Crystal record: Pb5Ge3O8 (I4mm)

Pb5Ge3O8 was modelled from PbO (P4/nmm) by replacing 37.5% of the Pb by Ba in an ordered pattern, then replacing Ba by Ge.

r2SCAN: meta-GGA DFT (VASP), gave the structure
HSE06: hybrid DFT (VASP), at the r2SCAN geometry

Computing times, on virtual CPUs of a shared Intel Xeon server
Method | k-points | One run
r2SCAN (VASP) | 4×4×4 | 3.4 min on 4 CPUs
TASK (VASP) | 4×4×4 | 21 min on 2 CPUs
DD-r2SCANH (VASP) | 2×2×2 | 2.7 min on 16 CPUs
HSE06 (VASP) | 2×2×2 | 5.5 min on 12 CPUs
One run is the wall time to compute the 16-atom cell from scratch, at fixed geometry with those k-points, plus any analysis of its bands, orbitals and charges, which differs between methods. One run of DD-r2SCANH (VASP) leaves out the run for its permittivity. Semilocal runs correct the energies, forces and stresses of HSE06 (VASP) for a coarse k-mesh, and a single run's time leaves them out.

The cell's proportions changed by 28% as it relaxed. A machine-learned potential finds that this structure, once disturbed, distorts and gains at least 62 meV per atom. Spin-orbit coupling is left out of the properties listed below, though the crystal holds Pb. Optical values are for the mean permittivity over polarisations, from direct transitions, broadened by 0.1 eV or more, and lack excitons, local fields and phonons. They have a k-mesh of their own (6×6×6), which can leave them a few per cent off. For HSE06 they come from the transitions of r2SCAN, all moved by the difference between the direct gaps, which can jump by a few tenths of an eV where that gap changes its k-point or its bands. The onset of absorption is not the band gap. In tests on known crystals, it was typically 23% too low in PBEsol and 8% too low in r2SCAN, but 9% too high with the hybrid HSE06. The HSE06 k-mesh is coarse, which can put its gap about 0.05 eV off.

The crystal is tetragonal (I4mm). Its primitive cell in extended XYZ format, in Å:
16
Lattice="3.8103 3.8103 4.8958 -3.8103 3.8103 -4.8958 -3.8103 3.8103 4.8958" pbc="T T T"
O -3.749 3.81 -4.709
O -0.162 7.621 4.894
O -3.872 7.621 0.187
O -3.648 7.621 4.894
O -1.905 5.654 5.083
O -1.905 5.877 -0.001
O 1.905 5.553 4.894
O -5.715 5.777 0.187
Ge -5.715 7.621 1.076
Ge -1.905 7.621 0.979
Ge -1.905 7.621 5.875
Pb -1.905 3.81 1.161
Pb -3.858 5.764 -1.234
Pb -3.762 5.667 3.662
Pb -3.762 9.574 3.662
Pb -0.048 5.667 3.662

At 0 K, the machine-learned potential SevenNet-l3i5 finds it unstable, with imaginary vibration at the zone centre (down to 165i cm⁻¹).

Method | Band gap (eV) | Formation energy (eV/atom) | Volume per atom (Å³) | Onset of strong absorption (10 per μm), in eV
r2SCAN | 1.27 | −1.216 | 17.77 | 2.85
HSE06 | 1.65 | n/a | n/a | 3.14

In r2SCAN the gap is indirect; the valence edge is mainly O p and Ge s. The machine-learned potential SevenNet-l3i5 disagrees on the volume per atom, giving 19.37 Å³. PBEsol in the program VASP disagrees on the band gap, giving 0.82 eV.